Relaxed structures: La2ScAlO6

In La2ScAlO6, every Sc atom was replaced by Y, Lu or Bi. Each began in the structure of La2ScAlO6, and the atoms and the lattice relaxed within its symmetry.

La2YAlO6 (P4/mmm), unstable to distortion according to a learned potential, relaxed in r2SCAN (VASP):
{"group": "P4/mmm", "cell": {"a": 4.116, "c": 7.91}, "sites": [["Al", "1b", 0, 0, 0.5], ["La", "2h", 0.5, 0.5, 0.2667], ["O", "2e", 0, 0.5, 0.5], ["O", "2f", 0, 0.5, 0], ["O", "2g", 0, 0, 0.2766], ["Y", "1a", 0, 0, 0]]}

La2YAlO6 (P4/mmm), unstable to distortion according to a learned potential, relaxed in PBE (GPAW):
{"group": "P4/mmm", "cell": {"a": 4.139, "c": 7.964}, "sites": [["Al", "1b", 0, 0, 0.5], ["La", "2h", 0.5, 0.5, 0.2665], ["O", "2e", 0, 0.5, 0.5], ["O", "2f", 0, 0.5, 0], ["O", "2g", 0, 0, 0.2752], ["Y", "1a", 0, 0, 0]]}

La2LuAlO6 (P4/mmm), unstable to distortion according to a learned potential, relaxed in r2SCAN (VASP):
{"group": "P4/mmm", "cell": {"a": 4.074, "c": 7.849}, "sites": [["Al", "1b", 0, 0, 0.5], ["La", "2h", 0.5, 0.5, 0.264], ["Lu", "1a", 0, 0, 0], ["O", "2e", 0, 0.5, 0.5], ["O", "2f", 0, 0.5, 0], ["O", "2g", 0, 0, 0.2737]]}

La2LuAlO6 (P4/mmm), unstable to distortion according to a learned potential, relaxed in PBE (GPAW):
{"group": "P4/mmm", "cell": {"a": 4.103, "c": 7.916}, "sites": [["Al", "1b", 0, 0, 0.5], ["La", "2h", 0.5, 0.5, 0.2643], ["Lu", "1a", 0, 0, 0], ["O", "2e", 0, 0.5, 0.5], ["O", "2f", 0, 0.5, 0], ["O", "2g", 0, 0, 0.2729]]}

La2BiAlO6 (P4/mmm), unstable to distortion according to a learned potential, relaxed in r2SCAN (VASP):
{"group": "P4/mmm", "cell": {"a": 4.179, "c": 8.078}, "sites": [["Al", "1b", 0, 0, 0.5], ["Bi", "1a", 0, 0, 0], ["La", "2h", 0.5, 0.5, 0.2807], ["O", "2e", 0, 0.5, 0.5], ["O", "2f", 0, 0.5, 0], ["O", "2g", 0, 0, 0.2817]]}

La2BiAlO6 (P4/mmm), unstable to distortion according to a learned potential, relaxed in PBE (GPAW):
{"group": "P4/mmm", "cell": {"a": 4.208, "c": 8.159}, "sites": [["Al", "1b", 0, 0, 0.5], ["Bi", "1a", 0, 0, 0], ["La", "2h", 0.5, 0.5, 0.2816], ["O", "2e", 0, 0.5, 0.5], ["O", "2f", 0, 0.5, 0], ["O", "2g", 0, 0, 0.2809]]}

La2LuAlO6 (P4/mmm), held on the lattice of La2ScAlO6, relaxed in r2SCAN (VASP):
{"group": "P4/mmm", "cell": {"a": 3.95, "c": 7.762}, "sites": [["Al", "1b", 0, 0, 0.5], ["La", "2h", 0.5, 0.5, 0.2627], ["Lu", "1a", 0, 0, 0], ["O", "2e", 0, 0.5, 0.5], ["O", "2f", 0, 0.5, 0], ["O", "2g", 0, 0, 0.2727]]}

La2LuAlO6 (P4/mmm), held on the lattice of La2ScAlO6, relaxed in PBE (GPAW):
{"group": "P4/mmm", "cell": {"a": 3.973, "c": 7.816}, "sites": [["Al", "1b", 0, 0, 0.5], ["La", "2h", 0.5, 0.5, 0.2628], ["Lu", "1a", 0, 0, 0], ["O", "2e", 0, 0.5, 0.5], ["O", "2f", 0, 0.5, 0], ["O", "2g", 0, 0, 0.2719]]}
